Relaxed structures: WAl5

In WAl5, one Al atom in 30 (site 1 of 3) was replaced by Sn or Hg. All runs used one cell of 36 atoms, in which the atoms and the lattice relaxed.

WAl5 (P6322), relaxed in HISS:
{"group": "P6_322", "cell": {"a": 4.863, "c": 8.794}, "sites": [["Al", "2b", 0, 0, 0.25], ["Al", "2d", "1/3", "2/3", 0.75], ["Al", "6g", 0, 0.3381, 0.5], ["W", "2c", "1/3", "2/3", 0.25]]}

Sn substituting for Al (site 1 of 3) in WAl5 (P6322), 1 in 30, relaxed in r2SCAN:
{"group": "P321", "cell": {"a": 8.487, "c": 8.859}, "sites": [["Al", "1b", 0, 0, 0.5], ["Al", "2d", "1/3", "2/3", 0.0001], ["Al", "2d", "1/3", "2/3", 0.4988], ["Al", "3e", 0, 0.6591, 0], ["Al", "3f", 0, 0.3356, 0.5], ["Al", "6g", 0.1078, 0.554, 0.7494], ["Al", "6g", 0.115, 0.2322, 0.7446], ["Al", "6g", 0.2199, 0.7796, 0.2499], ["Sn", "1a", 0, 0, 0], ["W", "3e", 0, 0.3349, 0], ["W", "3f", 0, 0.6663, 0.5]]}

Sn substituting for Al (site 1 of 3) in WAl5 (P6322), 1 in 30, relaxed in PBEsol:
{"group": "P321", "cell": {"a": 8.498, "c": 8.855}, "sites": [["Al", "1b", 0, 0, 0.5], ["Al", "2d", "1/3", "2/3", 0.0002], ["Al", "2d", "1/3", "2/3", 0.4986], ["Al", "3e", 0, 0.6591, 0], ["Al", "3f", 0, 0.3356, 0.5], ["Al", "6g", 0.1073, 0.5536, 0.7493], ["Al", "6g", 0.1155, 0.2327, 0.7448], ["Al", "6g", 0.2196, 0.78, 0.2498], ["Sn", "1a", 0, 0, 0], ["W", "3e", 0, 0.3348, 0], ["W", "3f", 0, 0.6662, 0.5]]}

Sn substituting for Al (site 1 of 3) in WAl5 (P6322), 1 in 30, relaxed in HISS:
{"group": "P321", "cell": {"a": 8.473, "c": 8.825}, "sites": [["Al", "1b", 0, 0, 0.5], ["Al", "2d", "1/3", "2/3", 0.0003], ["Al", "2d", "1/3", "2/3", 0.4988], ["Al", "3e", 0, 0.6592, 0], ["Al", "3f", 0, 0.3356, 0.5], ["Al", "6g", 0.1071, 0.5536, 0.7494], ["Al", "6g", 0.1155, 0.2327, 0.7447], ["Al", "6g", 0.2195, 0.78, 0.2499], ["Sn", "1a", 0, 0, 0], ["W", "3e", 0, 0.3344, 0], ["W", "3f", 0, 0.6662, 0.5]]}

Sn substituting for Al (site 1 of 3) in WAl5 (P6322), 1 in 30, relaxed in HSE06:
{"group": "P321", "cell": {"a": 8.507, "c": 8.852}, "sites": [["Al", "1b", 0, 0, 0.5], ["Al", "2d", "1/3", "2/3", 0.0003], ["Al", "2d", "1/3", "2/3", 0.4986], ["Al", "3e", 0, 0.659, 0], ["Al", "3f", 0, 0.3357, 0.5], ["Al", "6g", 0.107, 0.5535, 0.7494], ["Al", "6g", 0.1157, 0.2331, 0.7447], ["Al", "6g", 0.2194, 0.7801, 0.2499], ["Sn", "1a", 0, 0, 0], ["W", "3e", 0, 0.3346, 0], ["W", "3f", 0, 0.6662, 0.5]]}

Hg substituting for Al (site 1 of 3) in WAl5 (P6322), 1 in 30, relaxed in r2SCAN:
{"group": "P321", "cell": {"a": 8.484, "c": 8.845}, "sites": [["Al", "1b", 0, 0, 0.5], ["Al", "2d", "1/3", "2/3", 0.4996], ["Al", "2d", "1/3", "2/3", 0.9999], ["Al", "3e", 0, 0.6657, 0], ["Al", "3f", 0, 0.3345, 0.5], ["Al", "6g", 0.109, 0.5573, 0.75], ["Al", "6g", 0.1111, 0.2267, 0.748], ["Al", "6g", 0.2205, 0.4419, 0.2493], ["Hg", "1a", 0, 0, 0], ["W", "3e", 0, 0.3444, 0], ["W", "3f", 0, 0.6663, 0.5]]}

Hg substituting for Al (site 1 of 3) in WAl5 (P6322), 1 in 30, relaxed in PBEsol:
{"group": "P321", "cell": {"a": 8.494, "c": 8.84}, "sites": [["Al", "1b", 0, 0, 0.5], ["Al", "2d", "1/3", "2/3", 0.4995], ["Al", "2d", "1/3", "2/3", 0.9999], ["Al", "3e", 0, 0.666, 0], ["Al", "3f", 0, 0.3343, 0.5], ["Al", "6g", 0.1084, 0.5568, 0.7499], ["Al", "6g", 0.1116, 0.2271, 0.7484], ["Al", "6g", 0.2201, 0.4412, 0.2494], ["Hg", "1a", 0, 0, 0], ["W", "3e", 0, 0.3441, 0], ["W", "3f", 0, 0.6663, 0.5]]}

Hg substituting for Al (site 1 of 3) in WAl5 (P6322), 1 in 30, relaxed in HISS:
{"group": "P321", "cell": {"a": 8.471, "c": 8.815}, "sites": [["Al", "1b", 0, 0, 0.5], ["Al", "2d", "1/3", "2/3", 0.4997], ["Al", "2d", "1/3", "2/3", 0.9999], ["Al", "3e", 0, 0.6657, 0], ["Al", "3f", 0, 0.3345, 0.5], ["Al", "6g", 0.1086, 0.5572, 0.7502], ["Al", "6g", 0.1114, 0.2271, 0.7481], ["Al", "6g", 0.2203, 0.4415, 0.2493], ["Hg", "1a", 0, 0, 0], ["W", "3e", 0, 0.3443, 0], ["W", "3f", 0, 0.6662, 0.5]]}

Hg substituting for Al (site 1 of 3) in WAl5 (P6322), 1 in 30, relaxed in HSE06:
{"group": "P321", "cell": {"a": 8.504, "c": 8.841}, "sites": [["Al", "1b", 0, 0, 0.5], ["Al", "2d", "1/3", "2/3", 0.4995], ["Al", "2d", "1/3", "2/3", 0.9999], ["Al", "3e", 0, 0.6657, 0], ["Al", "3f", 0, 0.3344, 0.5], ["Al", "6g", 0.1084, 0.557, 0.7501], ["Al", "6g", 0.1116, 0.2273, 0.7482], ["Al", "6g", 0.2201, 0.4413, 0.2493], ["Hg", "1a", 0, 0, 0], ["W", "3e", 0, 0.3445, 0], ["W", "3f", 0, 0.6662, 0.5]]}
